Computed properties of GaAl5PAs5 (P3m1)

The starting structure is that of AlAs (P6_3/mmc), with 1/6 of the Al replaced by Ga and 1/6 of the As replaced by P in one ordered arrangement.

How was it computed?
Structure relaxed by PBE in the program VASP. Also run on that structure: r2SCAN (GPAW). Relaxed separately: the machine-learned potential SevenNet-l3i5.

Computing times, on virtual CPUs of a shared server
Method | k-points | One run
PBE (VASP) | 9×9×2 | not given
r2SCAN (GPAW) | 9×9×2 | 3.5 min on 2 CPUs
SevenNet-l3i5 | n/a | under 1 s on 1 CPU
One run is the wall time to compute the 12-atom cell from scratch, at fixed geometry with those k-points, plus any analysis of its bands, orbitals and charges, which differs between methods.

The density of states is a broadened average over interpolated bands, and can be 20% or more from the value at the Fermi level itself. The formation energy's elemental references include orthorhombic P.

Where are the atoms?
The crystal is trigonal, P3m1 (No. 156), with a = 3.742 Å, c = 18.233 Å. Its sites are Al 1a (0, 0, 0.8400), 1a (0, 0, 0.9959), 1a (0, 0, 0.6736), 1a (0, 0, 0.1611), 1a (0, 0, 0.3285); P 1b (1/3, 2/3, 0.9175); Ga 1a (0, 0, 0.5010); As 1c (2/3, 1/3, 0.7562), 1c (2/3, 1/3, 0.4113), 1b (1/3, 2/3, 0.5903), 1c (2/3, 1/3, 0.0794), 1b (1/3, 2/3, 0.2451).

What is known of its stability?
At 0 K, SevenNet-l3i5 finds no imaginary vibration in a supercell of 48 atoms.

What does the calculation predict?
Property | PBE | SevenNet-l3i5 | r2SCAN
Formation energy (eV/atom) | −0.214 | −0.246 | n/a
Volume per atom (Å³) | 18.43 | 18.38 | n/a
Bulk modulus (GPa) | n/a | 80 | n/a
Density of states within 0.4 eV of E_F (states/eV per atom) | 0.28 | n/a | 0.23

It has no band gap in PBE, and the states at the Fermi level are mainly As p.